Crystal record: CsRb2Ag3Bi2 (R-3m)

The starting structure is a calculated one from the Open Quantum Materials Database.

HSE06: hybrid DFT (VASP), gave the structure
r2SCAN: meta-GGA DFT (VASP), relaxed for itself
PET-MAD-S 1.6: machine-learned potential, relaxed for itself

Computing times, on virtual CPUs of a shared Intel Xeon server
Method | k-points | One run
HSE06 (VASP) | 2×2×2 | not given
r2SCAN (VASP) | 5×5×5 | not given
MS2 (GPAW) | 5×5×5 | 22 min on 8 CPUs
SCAN+rVV10 (VASP) | 5×5×5 | not given
DD-RSH-CAM (VASP) | 3×3×3 | not given
PET-MAD-S 1.6 | n/a | under 1 s on 1 CPU
One run is the wall time to compute the 8-atom cell from scratch, at fixed geometry with those k-points, plus any analysis of its bands, orbitals and charges, which differs between methods. One run of DD-RSH-CAM (VASP) leaves out the run for its permittivity. Semilocal runs correct the energies, forces and stresses of HSE06 (VASP) for a coarse k-mesh, and a single run's time leaves them out.

Spin-orbit coupling is left out of the properties listed below, though the crystal holds Bi. The HSE06 k-mesh is coarse, which can put its gap about 0.1 eV off.

Band gap (eV): HSE06 gives 1.55, r2SCAN gives 1.34
Formation energy (eV/atom): HSE06 gives −0.343, r2SCAN gives −0.351, PET-MAD-S 1.6 gives −0.345
Volume per atom (Å³): HSE06 gives 37.30, r2SCAN gives 36.14, PET-MAD-S 1.6 gives 36.34
Bulk modulus (GPa): HSE06 gives 16, r2SCAN gives 18, PET-MAD-S 1.6 gives 16

In HSE06 the gap is indirect. Local-orbital PBEsol+D3 in the program SIESTA disagrees on the volume per atom, giving 33.08 Å³. All-electron LDA in the program FLEUR disagrees on the band gap, giving 0.91 eV.

At 0 K, PBEsol in the program VASP finds no imaginary vibration at the zone centre.

The crystal is trigonal (R-3m). Its primitive cell in JSON:
{"lattice_angstrom": [[-6.6083, 0.0, 0.0], [3.3041, -5.723, 0.0], [3.3041, 1.9077, 7.8909]], "species": ["Rb", "Rb", "Ag", "Ag", "Ag", "Cs", "Bi", "Bi"], "fractional": [[0.8284, 0.4142, 0.2426], [0.1716, 0.5858, 0.7574], [0.5, 0.5, 0.5], [0.0, 0.0, 0.5], [0.5, 0.0, 0.5], [0.0, 0.0, 0.0], [0.5064, 0.2532, 0.7596], [0.4936, 0.7468, 0.2404]]}